Relaxed structures: Ca3GeN3

In Ca3GeN3, a fraction x of the Ge atoms was replaced by Si. Every composition used one cell of 14 atoms with 2 of these sites, and the atoms and the lattice relaxed.

Ca3GeN3 (R-3), relaxed in r2SCAN (VASP):
{"group": "R-3", "cell": {"a": 9.196, "c": 9.302}, "sites": [["Ca", "18f", 0.0475, 0.2783, 0.1748], ["Ge", "6c", 0, 0, 0.3697], ["N", "18f", 0.0429, 0.2143, 0.6947]]}

Ca3GeN3 (R-3), relaxed in PBEsol (VASP):
{"group": "R-3", "cell": {"a": 9.138, "c": 9.247}, "sites": [["Ca", "18f", 0.0471, 0.2777, 0.1749], ["Ge", "6c", 0, 0, 0.3694], ["N", "18f", 0.0427, 0.2154, 0.6952]]}

Ca3GeN3 (R-3), relaxed in vdW-DF3-opt2 (Quantum ESPRESSO):
{"group": "R-3", "cell": {"a": 9.162, "c": 9.256}, "sites": [["Ca", "18f", 0.0473, 0.2772, 0.1744], ["Ge", "6c", 0, 0, 0.3699], ["N", "18f", 0.0431, 0.2162, 0.6947]]}

Ca3GeN3 (R-3), relaxed in LDA (SIESTA):
{"group": "R-3", "cell": {"a": 9.042, "c": 9.162}, "sites": [["Ca", "18f", 0.0482, 0.2776, 0.1739], ["Ge", "6c", 0, 0, 0.3702], ["N", "18f", 0.0441, 0.2186, 0.6949]]}

Ca6SiGeN6 (R3), relaxed in PBEsol (VASP):
{"group": "R3", "cell": {"a": 9.071, "c": 9.156}, "sites": [["Ca", "9b", 0.0497, 0.2808, 0.1734], ["Ca", "9b", 0.1045, 0.7147, 0.4942], ["Ge", "3a", 0, 0, 0.6225], ["N", "9b", 0.045, 0.2166, 0.696], ["N", "9b", 0.1688, 0.7062, 0.9755], ["Si", "3a", 0, 0, 0.3602]]}

Ca6SiGeN6 (R3), relaxed in vdW-DF3-opt2 (Quantum ESPRESSO):
{"group": "R3", "cell": {"a": 9.096, "c": 9.165}, "sites": [["Ca", "9b", 0.05, 0.2808, 0.1728], ["Ca", "9b", 0.1048, 0.7144, 0.4948], ["Ge", "3a", 0, 0, 0.6219], ["N", "9b", 0.0453, 0.2174, 0.6958], ["N", "9b", 0.1686, 0.7063, 0.9759], ["Si", "3a", 0, 0, 0.3602]]}

Ca6SiGeN6 (R3), relaxed in LDA (SIESTA):
{"group": "R3", "cell": {"a": 8.976, "c": 9.059}, "sites": [["Ca", "9b", 0.0512, 0.2814, 0.1723], ["Ca", "9b", 0.1055, 0.7152, 0.4955], ["Ge", "3a", 0, 0, 0.6208], ["N", "9b", 0.0463, 0.2195, 0.696], ["N", "9b", 0.1676, 0.7069, 0.9758], ["Si", "3a", 0, 0, 0.3602]]}

Ca3SiN3 (R-3), relaxed in PBEsol (VASP):
{"group": "R-3", "cell": {"a": 9.01, "c": 9.053}, "sites": [["Ca", "18f", 0.05, 0.2798, 0.1701], ["N", "18f", 0.0415, 0.2054, 0.6918], ["Si", "6c", 0, 0, 0.3674]]}

Ca3SiN3 (R-3), relaxed in LDA (SIESTA):
{"group": "R-3", "cell": {"a": 8.912, "c": 8.955}, "sites": [["Ca", "18f", 0.0508, 0.2802, 0.169], ["N", "18f", 0.0422, 0.2072, 0.692], ["Si", "6c", 0, 0, 0.3683]]}
